Relaxed structures: NaNbO2

In NaNbO2, every O atom was replaced by S or Se. Each began in the structure of NaNbO2, and the atoms and the lattice relaxed within its symmetry.

NaNbS2 (P63/mmc), relaxed in PBE (VASP):
{"group": "P6_3/mmc", "cell": {"a": 3.426, "c": 14.178}, "sites": [["Na", "2a", 0, 0, 0], ["Nb", "2d", "1/3", "2/3", 0.75], ["S", "4f", "1/3", "2/3", 0.1407]]}

NaNbSe2 (P63/mmc), relaxed in PBE (VASP):
{"group": "P6_3/mmc", "cell": {"a": 3.573, "c": 15.012}, "sites": [["Na", "2a", 0, 0, 0], ["Nb", "2d", "1/3", "2/3", 0.75], ["Se", "4f", "1/3", "2/3", 0.1404]]}
